Monoclinic Fe3NiC4 from first principles

Fe3NiC4 was derived from Fe3NiB4 (Cm; itself made from FeB by substitution) by replacing B by C.

The geometry is from PBE (VASP, 520 eV cutoff) under symmetry constraints.

Computing times, on virtual CPUs of a shared server
Method | k-points | One run
PBE (VASP) | 9×9×9 | 3.3 min on 8 CPUs
One run is the wall time to compute the 8-atom cell from scratch, at fixed geometry with those k-points, plus any analysis of its bands, orbitals and charges, which differs between methods.

The cell's proportions changed by 53% as it relaxed. A machine-learned potential finds that this structure, once disturbed, distorts and gains at least 47 meV per atom. The density of states is a broadened average over interpolated bands, and can be 20% or more from the value at the Fermi level itself. The formation energy's elemental references include diamond-cubic C. The spins were started parallel, and another order may lie lower.

Formation energy (eV/atom): PBE gives 0.523
Spin moment per atom (μB): PBE gives 0.71
Volume per atom (Å³): PBE gives 8.24
Density of states at E_F (states/eV per atom): PBE gives 0.59

It has no band gap in PBE, and the states at the Fermi level are mainly Fe d. The machine-learned potential MACE-MPA-0 has no result, as it relaxes the crystal to another structure.

In PBE it is unstable against its elements.

The crystal is monoclinic (Cm). Its primitive cell in JSON:
{"lattice_angstrom": [[-3.7033, -2.5383, -0.2326], [-3.7033, 2.5383, -0.2326], [1.5545, 0.0, -3.4088]], "species": ["C", "C", "C", "C", "Fe", "Fe", "Fe", "Ni"], "fractional": [[0.9064, 0.4057, 0.1078], [0.5879, 0.5879, 0.8813], [0.4057, 0.9064, 0.1078], [0.0804, 0.0804, 0.8942], [0.0316, 0.5378, 0.6687], [0.4737, 0.4737, 0.3254], [0.5378, 0.0316, 0.6687], [0.9766, 0.9766, 0.3461]]}